Trigonal Nb2Ti3S2Se8 from first principles

This crystal was derived from Ta2Sn3S2Se8 (P3m1; itself made from SnSe2 by substitution) by replacing Ta by Nb, then replacing Sn by Ti.

How was it computed?
r2SCAN+rVV10: meta-GGA DFT (VASP), gave the structure
HSE06: hybrid DFT (VASP), at the r2SCAN+rVV10 geometry
rev-vdW-DF2: plane-wave DFT (VASP), relaxed for itself

Computing times, on virtual CPUs of a shared Intel Xeon server
Method | k-points | One run
r2SCAN+rVV10 (VASP) | 9×9×1 | 3.1 min on 16 CPUs
rev-vdW-DF2 (VASP) | 9×9×1 | 2.6 min on 8 CPUs
MVS (VASP) | 9×9×1 | 6.9 min on 2 CPUs
HSE06 (VASP) | 10×10×1 | 40 min on 16 CPUs
One run is the wall time to compute the 15-atom cell from scratch, at fixed geometry with those k-points, plus any analysis of its bands, orbitals and charges, which differs between methods. HSE06 (VASP) takes its exact exchange from every second k-point along each axis.

The formation energy's elemental references include the S8 molecule. HSE06 tends to make a metal's bands too wide and its moments too large, so a GGA is often nearer to measurement. The density of states is a broadened average over interpolated bands, and can be 20% or more from the value at the Fermi level itself.

Where are the atoms?
The crystal is trigonal (P3m1). Its primitive cell in fractional coordinates:
a, b, c = 3.497, 3.497, 30.446 Å; α, β, γ = 90°, 90°, 120°
S 0.3333 0.6667 0.051
S 0.6667 0.3333 0.5514
Se 0.6667 0.3333 0.1459
Se 0.6667 0.3333 0.3522
Se 0.3333 0.6667 0.2537
Se 0.3333 0.6667 0.4535
Se 0.6667 0.3333 0.7478
Se 0.3333 0.6667 0.6471
Se 0.6667 0.3333 0.9487
Se 0.3333 0.6667 0.8492
Ti 0 0 0.403
Ti 0 0 0.5952
Ti 0 0 0.7984
Nb 0 0 0.0032
Nb 0 0 0.1999

What does the calculation predict?
Method | Formation energy (eV/atom) | Volume per atom (Å³) | Density of states within 0.4 eV of E_F (states/eV per atom)
r2SCAN+rVV10 | −1.224 | 21.50 | 0.40
HSE06 | n/a | n/a | 0.31
rev-vdW-DF2 | −1.095 | 20.96 | 0.44

It has no band gap in r2SCAN+rVV10, and the states at the Fermi level are mainly Nb d and Ti d. It has none in HSE06 either.